MgHfO3 (Cmce)

MgHfO3 was modelled from MgGeO3 (C2/c) by replacing Ge by Hf.

PBE: plane-wave DFT (GPAW), gave the structure
HSE06@PBE: hybrid DFT (GPAW), at the PBE geometry
MACE-MPA-0: machine-learned potential, relaxed for itself
r2SCAN: meta-GGA DFT (VASP), at the PBE geometry

Computing times, on virtual CPUs of a shared server
Method | k-points | One run
PBE (GPAW) | 3×3×4 | 3.2 min on 8 CPUs
r2SCAN (VASP) | 3×3×4 | not given
HSE06@PBE (GPAW) | 2×2×2 | 4.9 min on 4 CPUs
MACE-MPA-0 | n/a | 1.1 s on 1 CPU
One run is the wall time to compute the 20-atom cell from scratch, at fixed geometry with those k-points, plus any analysis of its bands, orbitals and charges, which differs between methods.

An atom moved by 1.2 Å as the cell relaxed, so its bonds may not be those that it was built with. The cell's proportions changed by 23% as it relaxed.

The crystal is orthorhombic, Cmce (No. 64), with a = 10.266 Å, b = 9.339 Å, c = 5.169 Å. Its sites are O 16g (0.1239, 0.297, 0.043), 8d (0.1319, 0, 0); Mg 8e (1/4, 0.143, 1/4); Hf 8f (0, 0.347, 0.348). Hf has 6 O at 2.08 to 2.12 Å; Mg has 6 O at 2.07 to 2.22 Å.

Property | Method and value
Band gap (eV) | PBE gives 3.28, HSE06@PBE gives 4.87, r2SCAN gives 3.78
Formation energy (eV/atom) | PBE gives −3.071, MACE-MPA-0 gives −3.286
Volume per atom (Å³) | PBE gives 12.39, MACE-MPA-0 gives 12.43
Bulk modulus (GPa) | MACE-MPA-0 gives 120
Harmonic-mean electron mass (m_e) | PBE gives 0.552
Harmonic-mean hole mass (m_e) | PBE gives 1.46

In PBE the gap is indirect; the valence edge is mainly O p.

At 0 K, MACE-MPA-0 finds no imaginary vibration in a supercell of 40 atoms.